Relaxed structures: Ti3TaIn2

In Ti3TaIn2 at 10 GPa, every Ta atom was replaced by V or Nb. Each began in the structure of Ti3TaIn2, and the atoms and the lattice relaxed at 10 GPa within its symmetry.

Ti3TaIn2 (P4/mmm), at 10 GPa, relaxed in SOGGA11 (VASP):
{"group": "P4/mmm", "cell": {"a": 3.287, "c": 10.033}, "sites": [["In", "2h", 0.5, 0.5, 0.1765], ["Ta", "1d", 0.5, 0.5, 0.5], ["Ti", "1a", 0, 0, 0], ["Ti", "2g", 0, 0, 0.3507]]}

Ti3TaIn2 (P4/mmm), at 10 GPa, relaxed in LDA (Quantum ESPRESSO):
{"group": "P4/mmm", "cell": {"a": 3.187, "c": 9.621}, "sites": [["In", "2h", 0.5, 0.5, 0.1759], ["Ta", "1d", 0.5, 0.5, 0.5], ["Ti", "1a", 0, 0, 0], ["Ti", "2g", 0, 0, 0.3488]]}

Ti3TaIn2 (P4/mmm), at 10 GPa, relaxed in r2SCAN+SOC (our DFT code):
{"group": "P4/mmm", "cell": {"a": 3.24, "c": 9.823}, "sites": [["In", "2h", 0.5, 0.5, 0.1762], ["Ta", "1d", 0.5, 0.5, 0.5], ["Ti", "1a", 0, 0, 0], ["Ti", "2g", 0, 0, 0.3485]]}

Ti3TaIn2 (P4/mmm), at 10 GPa, relaxed in HISS+SOC (our DFT code):
{"group": "P4/mmm", "cell": {"a": 3.226, "c": 9.846}, "sites": [["In", "2h", 0.5, 0.5, 0.1764], ["Ta", "1d", 0.5, 0.5, 0.5], ["Ti", "1a", 0, 0, 0], ["Ti", "2g", 0, 0, 0.3481]]}

Ti3VIn2 (P4/mmm), at 10 GPa, relaxed in r2SCAN (our DFT code):
{"group": "P4/mmm", "cell": {"a": 3.141, "c": 9.979}, "sites": [["In", "2h", 0.5, 0.5, 0.1819], ["Ti", "1a", 0, 0, 0], ["Ti", "2g", 0, 0, 0.3621], ["V", "1d", 0.5, 0.5, 0.5]]}

Ti3VIn2 (P4/mmm), at 10 GPa, relaxed in PBEsol (our DFT code):
{"group": "P4/mmm", "cell": {"a": 3.117, "c": 9.885}, "sites": [["In", "2h", 0.5, 0.5, 0.1818], ["Ti", "1a", 0, 0, 0], ["Ti", "2g", 0, 0, 0.3626], ["V", "1d", 0.5, 0.5, 0.5]]}

Ti3VIn2 (P4/mmm), at 10 GPa, relaxed in SOGGA11 (VASP):
{"group": "P4/mmm", "cell": {"a": 3.196, "c": 10.19}, "sites": [["In", "2h", 0.5, 0.5, 0.1812], ["Ti", "1a", 0, 0, 0], ["Ti", "2g", 0, 0, 0.3618], ["V", "1d", 0.5, 0.5, 0.5]]}

Ti3VIn2 (P4/mmm), at 10 GPa, relaxed in LDA (Quantum ESPRESSO):
{"group": "P4/mmm", "cell": {"a": 3.086, "c": 9.786}, "sites": [["In", "2h", 0.5, 0.5, 0.1819], ["Ti", "1a", 0, 0, 0], ["Ti", "2g", 0, 0, 0.3629], ["V", "1d", 0.5, 0.5, 0.5]]}

Ti3VIn2 (P4/mmm), at 10 GPa, relaxed in r2SCAN+SOC (our DFT code):
{"group": "P4/mmm", "cell": {"a": 3.143, "c": 9.967}, "sites": [["In", "2h", 0.5, 0.5, 0.1819], ["Ti", "1a", 0, 0, 0], ["Ti", "2g", 0, 0, 0.362], ["V", "1d", 0.5, 0.5, 0.5]]}

Ti3VIn2 (P4/mmm), at 10 GPa, relaxed in HSE06 (our DFT code):
{"group": "P4/mmm", "cell": {"a": 3.126, "c": 10.028}, "sites": [["In", "2h", 0.5, 0.5, 0.1816], ["Ti", "1a", 0, 0, 0], ["Ti", "2g", 0, 0, 0.363], ["V", "1d", 0.5, 0.5, 0.5]]}

Ti3VIn2 (P4/mmm), at 10 GPa, relaxed in HISS+SOC (our DFT code):
{"group": "P4/mmm", "cell": {"a": 3.117, "c": 10.016}, "sites": [["In", "2h", 0.5, 0.5, 0.1823], ["Ti", "1a", 0, 0, 0], ["Ti", "2g", 0, 0, 0.3632], ["V", "1d", 0.5, 0.5, 0.5]]}

Ti3NbIn2 (P4/mmm), at 10 GPa, relaxed in r2SCAN (our DFT code):
{"group": "P4/mmm", "cell": {"a": 3.243, "c": 9.813}, "sites": [["In", "2h", 0.5, 0.5, 0.177], ["Nb", "1d", 0.5, 0.5, 0.5], ["Ti", "1a", 0, 0, 0], ["Ti", "2g", 0, 0, 0.3504]]}

Ti3NbIn2 (P4/mmm), at 10 GPa, relaxed in PBEsol (our DFT code):
{"group": "P4/mmm", "cell": {"a": 3.215, "c": 9.721}, "sites": [["In", "2h", 0.5, 0.5, 0.1769], ["Nb", "1d", 0.5, 0.5, 0.5], ["Ti", "1a", 0, 0, 0], ["Ti", "2g", 0, 0, 0.3508]]}

Ti3NbIn2 (P4/mmm), at 10 GPa, relaxed in SOGGA11 (VASP):
{"group": "P4/mmm", "cell": {"a": 3.271, "c": 10.046}, "sites": [["In", "2h", 0.5, 0.5, 0.1782], ["Nb", "1d", 0.5, 0.5, 0.5], ["Ti", "1a", 0, 0, 0], ["Ti", "2g", 0, 0, 0.3545]]}

Ti3NbIn2 (P4/mmm), at 10 GPa, relaxed in LDA (Quantum ESPRESSO):
{"group": "P4/mmm", "cell": {"a": 3.185, "c": 9.615}, "sites": [["In", "2h", 0.5, 0.5, 0.1768], ["Nb", "1d", 0.5, 0.5, 0.5], ["Ti", "1a", 0, 0, 0], ["Ti", "2g", 0, 0, 0.3506]]}

Ti3NbIn2 (P4/mmm), at 10 GPa, relaxed in r2SCAN+SOC (our DFT code):
{"group": "P4/mmm", "cell": {"a": 3.243, "c": 9.811}, "sites": [["In", "2h", 0.5, 0.5, 0.177], ["Nb", "1d", 0.5, 0.5, 0.5], ["Ti", "1a", 0, 0, 0], ["Ti", "2g", 0, 0, 0.3502]]}

Ti3NbIn2 (P4/mmm), at 10 GPa, relaxed in HSE06 (our DFT code):
{"group": "P4/mmm", "cell": {"a": 3.234, "c": 9.85}, "sites": [["In", "2h", 0.5, 0.5, 0.1774], ["Nb", "1d", 0.5, 0.5, 0.5], ["Ti", "1a", 0, 0, 0], ["Ti", "2g", 0, 0, 0.3519]]}

Ti3NbIn2 (P4/mmm), at 10 GPa, relaxed in HISS+SOC (our DFT code):
{"group": "P4/mmm", "cell": {"a": 3.23, "c": 9.826}, "sites": [["In", "2h", 0.5, 0.5, 0.1777], ["Nb", "1d", 0.5, 0.5, 0.5], ["Ti", "1a", 0, 0, 0], ["Ti", "2g", 0, 0, 0.3509]]}
